Relaxed structures: InGaSTe

Biaxial strain was applied to InGaSTe in the (0001) plane. Positive strain is tensile. Indices refer to the conventional cell of the ordered crystal (P-3m1). The atoms and the rest of the lattice relaxed, so that the only stress is the imposed one.

InGaSTe (P-3m1), relaxed in PBEsol+D3 (GPAW):
{"group": "P-3m1", "cell": {"a": 3.914, "c": 16.064}, "sites": [["Ga", "2d", "1/3", "2/3", 0.3549], ["In", "2d", "1/3", "2/3", 0.1943], ["S", "2d", "1/3", "2/3", 0.5882], ["Te", "2d", "1/3", "2/3", 0.9042]]}

InGaSTe (P-3m1), relaxed in BEEF-vdW (VASP):
{"group": "P-3m1", "cell": {"a": 4.044, "c": 17.451}, "sites": [["Ga", "2d", "1/3", "2/3", 0.3492], ["In", "2d", "1/3", "2/3", 0.1956], ["S", "2d", "1/3", "2/3", 0.5992], ["Te", "2d", "1/3", "2/3", 0.8956]]}

InGaSTe (P-3m1), relaxed in HSE06+D3(BJ) (our DFT code):
{"group": "P-3m1", "cell": {"a": 3.9, "c": 16.189}, "sites": [["Ga", "2d", "1/3", "2/3", 0.3544], ["In", "2d", "1/3", "2/3", 0.194], ["S", "2d", "1/3", "2/3", 0.5899], ["Te", "2d", "1/3", "2/3", 0.9035]]}

InGaSTe (P-3m1), relaxed in LDA (CP2K):
{"group": "P-3m1", "cell": {"a": 3.913, "c": 16.218}, "sites": [["Ga", "2d", "1/3", "2/3", 0.3572], ["In", "2d", "1/3", "2/3", 0.1979], ["S", "2d", "1/3", "2/3", 0.5873], ["Te", "2d", "1/3", "2/3", 0.8996]]}

InGaSTe (P-3m1), -0.5% biaxial strain in the (0001) plane, relaxed in r2SCAN+D3(BJ) (our DFT code):
{"group": "P-3m1", "cell": {"a": 3.931, "c": 16.684}, "sites": [["Ga", "2d", "1/3", "2/3", 0.3542], ["In", "2d", "1/3", "2/3", 0.1978], ["S", "2d", "1/3", "2/3", 0.5916], ["Te", "2d", "1/3", "2/3", 0.8969]]}

InGaSTe (P-3m1), -0.5% biaxial strain in the (0001) plane, relaxed in rVV10 (our DFT code):
{"group": "P-3m1", "cell": {"a": 4.022, "c": 16.623}, "sites": [["Ga", "2d", "1/3", "2/3", 0.3563], ["In", "2d", "1/3", "2/3", 0.196], ["S", "2d", "1/3", "2/3", 0.5889], ["Te", "2d", "1/3", "2/3", 0.9008]]}

InGaSTe (P-3m1), -0.5% biaxial strain in the (0001) plane, relaxed in PBEsol+D3 (GPAW):
{"group": "P-3m1", "cell": {"a": 3.894, "c": 16.12}, "sites": [["Ga", "2d", "1/3", "2/3", 0.3543], ["In", "2d", "1/3", "2/3", 0.1943], ["S", "2d", "1/3", "2/3", 0.5882], ["Te", "2d", "1/3", "2/3", 0.9045]]}

InGaSTe (P-3m1), -0.5% biaxial strain in the (0001) plane, relaxed in BEEF-vdW (VASP):
{"group": "P-3m1", "cell": {"a": 4.023, "c": 17.488}, "sites": [["Ga", "2d", "1/3", "2/3", 0.3491], ["In", "2d", "1/3", "2/3", 0.196], ["S", "2d", "1/3", "2/3", 0.5987], ["Te", "2d", "1/3", "2/3", 0.8957]]}

InGaSTe (P-3m1), -0.5% biaxial strain in the (0001) plane, relaxed in HSE06+D3(BJ) (our DFT code):
{"group": "P-3m1", "cell": {"a": 3.881, "c": 16.245}, "sites": [["Ga", "2d", "1/3", "2/3", 0.3539], ["In", "2d", "1/3", "2/3", 0.1942], ["S", "2d", "1/3", "2/3", 0.5901], ["Te", "2d", "1/3", "2/3", 0.9037]]}

InGaSTe (P-3m1), -0.5% biaxial strain in the (0001) plane, relaxed in LDA (CP2K):
{"group": "P-3m1", "cell": {"a": 3.893, "c": 16.285}, "sites": [["Ga", "2d", "1/3", "2/3", 0.3567], ["In", "2d", "1/3", "2/3", 0.198], ["S", "2d", "1/3", "2/3", 0.5875], ["Te", "2d", "1/3", "2/3", 0.8998]]}

InGaSTe (P-3m1), -1% biaxial strain in the (0001) plane, relaxed in r2SCAN+D3(BJ) (our DFT code):
{"group": "P-3m1", "cell": {"a": 3.911, "c": 16.74}, "sites": [["Ga", "2d", "1/3", "2/3", 0.3537], ["In", "2d", "1/3", "2/3", 0.1979], ["S", "2d", "1/3", "2/3", 0.5916], ["Te", "2d", "1/3", "2/3", 0.8972]]}

InGaSTe (P-3m1), -1% biaxial strain in the (0001) plane, relaxed in rVV10 (our DFT code):
{"group": "P-3m1", "cell": {"a": 4.001, "c": 16.695}, "sites": [["Ga", "2d", "1/3", "2/3", 0.3557], ["In", "2d", "1/3", "2/3", 0.1962], ["S", "2d", "1/3", "2/3", 0.5893], ["Te", "2d", "1/3", "2/3", 0.9011]]}

InGaSTe (P-3m1), -1% biaxial strain in the (0001) plane, relaxed in PBEsol+D3 (GPAW):
{"group": "P-3m1", "cell": {"a": 3.875, "c": 16.175}, "sites": [["Ga", "2d", "1/3", "2/3", 0.3538], ["In", "2d", "1/3", "2/3", 0.1944], ["S", "2d", "1/3", "2/3", 0.5883], ["Te", "2d", "1/3", "2/3", 0.9048]]}

InGaSTe (P-3m1), -1% biaxial strain in the (0001) plane, relaxed in BEEF-vdW (VASP):
{"group": "P-3m1", "cell": {"a": 4.003, "c": 17.522}, "sites": [["Ga", "2d", "1/3", "2/3", 0.3492], ["In", "2d", "1/3", "2/3", 0.1964], ["S", "2d", "1/3", "2/3", 0.5983], ["Te", "2d", "1/3", "2/3", 0.8958]]}

InGaSTe (P-3m1), -1% biaxial strain in the (0001) plane, relaxed in HSE06+D3(BJ) (our DFT code):
{"group": "P-3m1", "cell": {"a": 3.862, "c": 16.296}, "sites": [["Ga", "2d", "1/3", "2/3", 0.3534], ["In", "2d", "1/3", "2/3", 0.1942], ["S", "2d", "1/3", "2/3", 0.5901], ["Te", "2d", "1/3", "2/3", 0.904]]}

InGaSTe (P-3m1), -1% biaxial strain in the (0001) plane, relaxed in LDA (CP2K):
{"group": "P-3m1", "cell": {"a": 3.874, "c": 16.353}, "sites": [["Ga", "2d", "1/3", "2/3", 0.356], ["In", "2d", "1/3", "2/3", 0.1981], ["S", "2d", "1/3", "2/3", 0.5878], ["Te", "2d", "1/3", "2/3", 0.9001]]}

InGaSTe (P-3m1), -1.5% biaxial strain in the (0001) plane, relaxed in r2SCAN+D3(BJ) (our DFT code):
{"group": "P-3m1", "cell": {"a": 3.892, "c": 16.795}, "sites": [["Ga", "2d", "1/3", "2/3", 0.3532], ["In", "2d", "1/3", "2/3", 0.198], ["S", "2d", "1/3", "2/3", 0.5917], ["Te", "2d", "1/3", "2/3", 0.8974]]}

InGaSTe (P-3m1), -1.5% biaxial strain in the (0001) plane, relaxed in rVV10 (our DFT code):
{"group": "P-3m1", "cell": {"a": 3.981, "c": 16.762}, "sites": [["Ga", "2d", "1/3", "2/3", 0.3551], ["In", "2d", "1/3", "2/3", 0.1963], ["S", "2d", "1/3", "2/3", 0.5896], ["Te", "2d", "1/3", "2/3", 0.9013]]}

InGaSTe (P-3m1), -1.5% biaxial strain in the (0001) plane, relaxed in PBEsol+D3 (GPAW):
{"group": "P-3m1", "cell": {"a": 3.855, "c": 16.229}, "sites": [["Ga", "2d", "1/3", "2/3", 0.3533], ["In", "2d", "1/3", "2/3", 0.1945], ["S", "2d", "1/3", "2/3", 0.5883], ["Te", "2d", "1/3", "2/3", 0.9051]]}

InGaSTe (P-3m1), -1.5% biaxial strain in the (0001) plane, relaxed in BEEF-vdW (VASP):
{"group": "P-3m1", "cell": {"a": 3.983, "c": 17.562}, "sites": [["Ga", "2d", "1/3", "2/3", 0.3489], ["In", "2d", "1/3", "2/3", 0.1965], ["S", "2d", "1/3", "2/3", 0.5983], ["Te", "2d", "1/3", "2/3", 0.8963]]}

InGaSTe (P-3m1), -1.5% biaxial strain in the (0001) plane, relaxed in HSE06+D3(BJ) (our DFT code):
{"group": "P-3m1", "cell": {"a": 3.842, "c": 16.34}, "sites": [["Ga", "2d", "1/3", "2/3", 0.3529], ["In", "2d", "1/3", "2/3", 0.1941], ["S", "2d", "1/3", "2/3", 0.5901], ["Te", "2d", "1/3", "2/3", 0.9045]]}

InGaSTe (P-3m1), -1.5% biaxial strain in the (0001) plane, relaxed in LDA (CP2K):
{"group": "P-3m1", "cell": {"a": 3.854, "c": 16.417}, "sites": [["Ga", "2d", "1/3", "2/3", 0.3554], ["In", "2d", "1/3", "2/3", 0.1981], ["S", "2d", "1/3", "2/3", 0.588], ["Te", "2d", "1/3", "2/3", 0.9003]]}

InGaSTe (P-3m1), -1.5% biaxial strain in the (0001) plane, other dimensions held, relaxed in r2SCAN+D3(BJ) (our DFT code):
{"group": "P-3m1", "cell": {"a": 3.892, "c": 16.627}, "sites": [["Ga", "2d", "1/3", "2/3", 0.3541], ["In", "2d", "1/3", "2/3", 0.1977], ["S", "2d", "1/3", "2/3", 0.5905], ["Te", "2d", "1/3", "2/3", 0.8986]]}

InGaSTe (P-3m1), -1.5% biaxial strain in the (0001) plane, other dimensions held, relaxed in rVV10 (our DFT code):
{"group": "P-3m1", "cell": {"a": 3.981, "c": 16.559}, "sites": [["Ga", "2d", "1/3", "2/3", 0.3564], ["In", "2d", "1/3", "2/3", 0.1961], ["S", "2d", "1/3", "2/3", 0.5878], ["Te", "2d", "1/3", "2/3", 0.9023]]}

InGaSTe (P-3m1), -1.5% biaxial strain in the (0001) plane, other dimensions held, relaxed in PBEsol+D3 (GPAW):
{"group": "P-3m1", "cell": {"a": 3.855, "c": 16.064}, "sites": [["Ga", "2d", "1/3", "2/3", 0.3542], ["In", "2d", "1/3", "2/3", 0.1941], ["S", "2d", "1/3", "2/3", 0.5872], ["Te", "2d", "1/3", "2/3", 0.9063]]}

InGaSTe (P-3m1), -1.5% biaxial strain in the (0001) plane, other dimensions held, relaxed in BEEF-vdW (VASP):
{"group": "P-3m1", "cell": {"a": 3.983, "c": 17.449}, "sites": [["Ga", "2d", "1/3", "2/3", 0.3491], ["In", "2d", "1/3", "2/3", 0.1958], ["S", "2d", "1/3", "2/3", 0.5978], ["Te", "2d", "1/3", "2/3", 0.8975]]}

InGaSTe (P-3m1), -1.5% biaxial strain in the (0001) plane, other dimensions held, relaxed in HSE06+D3(BJ) (our DFT code):
{"group": "P-3m1", "cell": {"a": 3.842, "c": 16.185}, "sites": [["Ga", "2d", "1/3", "2/3", 0.354], ["In", "2d", "1/3", "2/3", 0.1941], ["S", "2d", "1/3", "2/3", 0.5888], ["Te", "2d", "1/3", "2/3", 0.9053]]}

InGaSTe (P-3m1), -1.5% biaxial strain in the (0001) plane, other dimensions held, relaxed in LDA (CP2K):
{"group": "P-3m1", "cell": {"a": 3.854, "c": 16.218}, "sites": [["Ga", "2d", "1/3", "2/3", 0.3566], ["In", "2d", "1/3", "2/3", 0.1977], ["S", "2d", "1/3", "2/3", 0.5866], ["Te", "2d", "1/3", "2/3", 0.9018]]}
